Relaxed structures: ScSbSeTe2

Biaxial strain was applied to a sheet of ScSbSeTe2 in its plane. Positive strain is tensile. Only the atoms relaxed in the strained cells.

A sheet of ScSbSeTe2, -2.4% biaxial strain in its plane, relaxed in PBEsol (GPAW):
5
Lattice="-1.9811 -3.4313 0 3.9621 0 0 0 0 19.996" pbc="T T F"
Te 1.981 -1.144 6.505
Sb 0 0 8.298
Se 0 -2.288 10.235
Sc 1.981 -1.144 11.882
Te 0 0 13.498

A sheet of ScSbSeTe2, -1.2% biaxial strain in its plane, relaxed in PBEsol (GPAW):
5
Lattice="-2.0054 -3.4735 0 4.0108 0 0 0 0 19.996" pbc="T T F"
Te 2.005 -1.158 6.545
Sb 0 0 8.316
Se 0 -2.316 10.234
Sc 2.005 -1.158 11.866
Te 0 0 13.456

A sheet of ScSbSeTe2, +1.2% biaxial strain in its plane, relaxed in PBEsol (GPAW):
5
Lattice="-2.0541 -3.5579 0 4.1083 0 0 0 0 19.996" pbc="T T F"
Te 2.054 -1.186 6.628
Sb 0 0 8.353
Se 0 -2.372 10.235
Sc 2.054 -1.186 11.834
Te 0 0 13.368

A sheet of ScSbSeTe2, +2.4% biaxial strain in its plane, relaxed in PBEsol (GPAW):
5
Lattice="-2.0785 -3.6 0 4.157 0 0 0 0 19.996" pbc="T T F"
Te 2.078 -1.2 6.67
Sb 0 0 8.372
Se 0 -2.4 10.236
Sc 2.078 -1.2 11.817
Te 0 0 13.323
